Relaxed structures: In3AlAs4

In In3AlAs4, one As atom in 16 was replaced by S or Te. All runs used one cell of 32 atoms, in which the atoms and the lattice relaxed.

S substituting for As in In3AlAs4 (I-42m), 1 in 16, relaxed in r2SCAN:
32
Lattice="6.0126 6.0126 0 6.0196 -6.0196 -0.005 0.0086 -6.0212 -11.9528" pbc="T T T"
Al 6.017 -6.017 -11.952
In 3.024 -3.024 -11.921
As 10.611 -4.599 -10.554
As 7.446 -7.446 -10.532
As 4.606 -4.606 -10.496
As 7.45 -1.438 -10.525
In 6.02 -9.037 -8.985
In 9.037 -6.02 -8.985
In 3.009 -6.039 -8.946
In 6.039 -3.009 -8.946
As 4.443 -7.635 -7.393
As 1.576 -4.434 -7.402
As 7.635 -4.443 -7.393
As 4.434 -1.576 -7.402
In 6.005 -6.005 -6.006
Al 3.02 -3.02 -5.988
In 6.05 -0.037 -5.97
Al 9.049 -3.037 -5.943
As 4.438 -4.438 -4.551
As 1.576 -1.576 -4.591
S 4.391 1.621 -4.563
As 7.631 -1.618 -4.521
In 6.013 -3.018 -2.987
In 2.971 -0.013 -2.991
In 9.031 -0.001 -2.987
In 6.025 3.041 -2.991
As 4.594 -1.406 -1.456
As 7.419 1.419 -1.456
As 7.452 -4.584 -1.43
As 10.596 -1.44 -1.43
In 3.001 -3.001 -0.026
Al 0.009 -0.009 -0.003

S substituting for As in In3AlAs4 (I-42m), 1 in 16, relaxed in PBEsol:
32
Lattice="5.9959 5.9959 0 6.0017 -6.0017 -0.0034 0.0063 -6.0023 -11.9065" pbc="T T T"
Al 5.994 -5.994 -11.898
In 3.017 -3.017 -11.87
As 7.427 -7.427 -10.489
As 10.574 -4.578 -10.52
As 7.429 -1.433 -10.483
As 4.587 -4.587 -10.438
In 5.996 -9.009 -8.955
In 9.009 -5.996 -8.955
In 2.994 -6.024 -8.904
In 6.024 -2.994 -8.904
As 4.431 -7.612 -7.364
As 1.562 -4.419 -7.376
As 7.612 -4.431 -7.364
As 4.419 -1.562 -7.376
In 5.985 -5.985 -5.984
Al 3.011 -3.011 -5.963
In 6.029 -0.033 -5.952
Al 9.028 -3.033 -5.913
As 1.566 -1.566 -4.577
As 4.428 -4.428 -4.529
As 7.601 -1.605 -4.503
S 4.396 1.599 -4.542
In 5.995 -3.008 -2.973
In 2.964 -0.013 -2.981
In 9.004 0.001 -2.973
In 6.009 3.032 -2.981
As 7.437 -4.564 -1.426
As 4.578 -1.403 -1.449
As 10.56 -1.442 -1.426
As 7.399 1.418 -1.449
In 2.988 -2.988 -0.031
Al 0.011 -0.011 -0.011

S substituting for As in In3AlAs4 (I-42m), 1 in 16, relaxed in r2SCAN+D3(BJ)-ATM:
32
Lattice="5.9907 5.9907 0 5.9966 -5.9966 -0.0047 0.0077 -5.9983 -11.9" pbc="T T T"
Al 5.993 -5.993 -11.899
In 3.013 -3.013 -11.868
As 7.418 -7.418 -10.486
As 10.571 -4.58 -10.508
As 7.423 -1.432 -10.479
As 4.588 -4.588 -10.448
In 5.997 -9.004 -8.945
In 2.996 -6.016 -8.905
In 9.004 -5.997 -8.945
In 6.016 -2.996 -8.905
As 4.425 -7.607 -7.361
As 1.567 -4.42 -7.367
As 7.607 -4.425 -7.361
As 4.42 -1.567 -7.367
In 5.982 -5.982 -5.979
Al 3.009 -3.009 -5.965
Al 9.014 -3.023 -5.917
In 6.022 -0.031 -5.931
As 1.57 -1.57 -4.573
As 4.421 -4.421 -4.531
As 7.602 -1.612 -4.501
S 4.374 1.617 -4.541
In 5.991 -3.007 -2.974
In 2.961 -0.012 -2.981
In 8.998 0 -2.974
In 6.002 3.03 -2.981
As 4.576 -1.4 -1.45
As 7.391 1.415 -1.45
As 7.425 -4.567 -1.423
As 10.558 -1.434 -1.423
In 2.989 -2.989 -0.028
Al 0.01 -0.01 -0.004

S substituting for As in In3AlAs4 (I-42m), 1 in 16, relaxed in HSE06:
32
Lattice="6.0064 6.0064 0 6.0226 -6.0226 -0.0071 0.0153 -6.0217 -11.9777" pbc="T T T"
Al 6.021 -6.021 -11.974
In 3.027 -3.027 -11.944
As 7.454 -7.454 -10.553
As 10.612 -4.605 -10.579
As 4.609 -4.609 -10.515
As 7.451 -1.445 -10.547
In 6.023 -9.039 -9.005
In 3.015 -6.042 -8.965
In 9.039 -6.023 -9.005
In 6.042 -3.015 -8.965
As 4.451 -7.634 -7.411
As 7.634 -4.451 -7.411
As 1.581 -4.434 -7.424
As 4.434 -1.581 -7.424
In 6.011 -6.011 -6.015
Al 3.024 -3.024 -5.997
Al 9.054 -3.047 -5.954
In 6.051 -0.044 -5.997
As 4.443 -4.443 -4.56
As 1.577 -1.577 -4.597
S 4.4 1.606 -4.569
As 7.625 -1.619 -4.534
In 6.013 -3.021 -2.996
In 2.971 -0.017 -2.99
In 9.027 -0.006 -2.996
In 6.024 3.036 -2.99
As 4.594 -1.414 -1.461
As 7.42 1.413 -1.461
As 7.454 -4.583 -1.44
As 10.589 -1.448 -1.44
In 3 -3 -0.024
Al 0.008 -0.008 -0.005

Te substituting for As in In3AlAs4 (I-42m), 1 in 16, relaxed in r2SCAN:
32
Lattice="6.039 6.039 0 6.0713 -6.0713 0.0334 -0.0171 -6.0218 -12.0397" pbc="T T T"
In 9.069 -9.069 -11.992
Al 6.041 -6.041 -12.01
Al 12.085 -6.046 -11.978
In 9.077 -3.038 -11.971
As 7.471 -7.471 -10.577
As 4.596 -4.596 -10.621
As 7.457 -1.418 -10.6
As 10.662 -4.623 -10.545
In 3.025 -6.026 -9.054
In 6.026 -3.026 -9.054
In 6.055 -9.066 -9.004
In 9.066 -6.055 -9.004
As 4.459 -7.603 -7.471
As 7.603 -4.459 -7.471
As 1.607 -4.415 -7.489
As 4.415 -1.607 -7.489
In 6.172 -0.133 -6.173
Al 8.97 -2.931 -6.119
In 6.036 -6.036 -5.993
Al 3.032 -3.032 -6.006
As 4.451 -4.451 -4.567
As 1.576 -1.576 -4.609
Te 4.448 1.591 -4.578
As 7.641 -1.602 -4.541
In 6.047 -3.059 -2.992
In 9.098 -0.008 -2.992
In 2.913 -0.143 -2.848
In 6.182 3.126 -2.848
As 7.468 -4.617 -1.382
As 4.644 -1.479 -1.393
As 10.656 -1.429 -1.382
As 7.518 1.395 -1.393

Te substituting for As in In3AlAs4 (I-42m), 1 in 16, relaxed in PBEsol:
32
Lattice="6.0252 6.0252 0 6.0468 -6.0468 0.0235 -0.0126 -6.0126 -11.9987" pbc="T T T"
Al 6.025 -6.025 -11.973
In 2.996 -2.996 -11.984
Al 6.005 0.02 -11.972
In 9.053 -3.028 -11.941
As 4.584 -4.584 -10.582
As 7.447 -1.422 -10.564
As 7.455 -7.455 -10.546
As 10.63 -4.604 -10.518
In 6.033 -9.039 -8.985
In 3.016 -6.013 -9.025
In 9.039 -6.033 -8.985
In 6.013 -3.016 -9.025
As 4.451 -7.58 -7.453
As 7.58 -4.451 -7.453
As 1.6 -4.41 -7.467
As 4.41 -1.6 -7.467
In 6.156 -0.13 -6.151
Al 8.944 -2.919 -6.105
In 6.016 -6.016 -5.981
Al 3.025 -3.025 -5.989
As 4.443 -4.443 -4.554
As 1.571 -1.571 -4.596
Te 4.444 1.581 -4.56
As 7.618 -1.593 -4.524
In 6.025 -3.044 -2.989
In 9.069 0 -2.989
In 2.904 -0.137 -2.844
In 6.162 3.121 -2.844
As 7.445 -4.59 -1.386
As 4.627 -1.474 -1.393
As 10.616 -1.42 -1.386
As 7.499 1.399 -1.393

Te substituting for As in In3AlAs4 (I-42m), 1 in 16, relaxed in r2SCAN+D3(BJ)-ATM:
32
Lattice="6.0141 6.0141 0 6.0491 -6.0491 0.0337 -0.0161 -5.998 -11.9904" pbc="T T T"
Al 6.019 -6.019 -11.96
In 9.035 -9.035 -11.942
Al 12.039 -6.025 -11.929
In 9.042 -3.028 -11.921
As 4.579 -4.579 -10.578
As 7.428 -1.414 -10.559
As 7.443 -7.443 -10.534
As 10.621 -4.607 -10.501
In 6.034 -9.031 -8.966
In 3.014 -6.004 -9.017
In 9.031 -6.034 -8.966
In 6.004 -3.014 -9.017
As 1.601 -4.398 -7.459
As 4.398 -1.601 -7.459
As 4.443 -7.574 -7.44
As 7.574 -4.443 -7.44
Al 8.936 -2.922 -6.093
In 6.148 -0.134 -6.147
In 6.013 -6.013 -5.968
Al 3.02 -3.02 -5.982
As 1.57 -1.57 -4.594
Te 4.431 1.583 -4.559
As 4.434 -4.434 -4.549
As 7.611 -1.597 -4.52
In 6.024 -3.049 -2.979
In 9.063 -0.01 -2.979
In 2.901 -0.145 -2.837
In 6.159 3.113 -2.837
As 7.441 -4.6 -1.376
As 4.626 -1.475 -1.386
As 10.614 -1.427 -1.376
As 7.49 1.388 -1.386

Te substituting for As in In3AlAs4 (I-42m), 1 in 16, relaxed in HSE06:
32
Lattice="6.0418 6.0418 0 6.0668 -6.0668 0.018 -0.0055 -6.0364 -12.0664" pbc="T T T"
In 9.077 -9.077 -12.033
Al 6.052 -6.052 -12.046
In 9.086 -3.044 -12.01
Al 6.029 0.013 -12.038
As 7.485 -7.485 -10.609
As 4.607 -4.607 -10.646
As 10.669 -4.627 -10.58
As 7.474 -1.433 -10.623
In 3.033 -6.034 -9.078
In 6.034 -3.033 -9.078
In 6.059 -9.073 -9.039
In 9.073 -6.059 -9.039
As 4.468 -7.612 -7.5
As 7.612 -4.468 -7.5
As 1.613 -4.429 -7.51
As 4.429 -1.613 -7.51
In 6.174 -0.132 -6.183
Al 8.973 -2.931 -6.144
In 6.039 -6.039 -6.021
Al 3.037 -3.037 -6.024
As 4.459 -4.459 -4.583
As 1.581 -1.581 -4.616
As 7.646 -1.604 -4.555
Te 4.455 1.587 -4.585
In 6.044 -3.055 -3.01
In 9.097 -0.003 -3.01
In 2.913 -0.138 -2.861
In 6.18 3.129 -2.861
As 7.47 -4.611 -1.402
As 4.64 -1.479 -1.407
As 10.653 -1.428 -1.402
As 7.521 1.402 -1.407
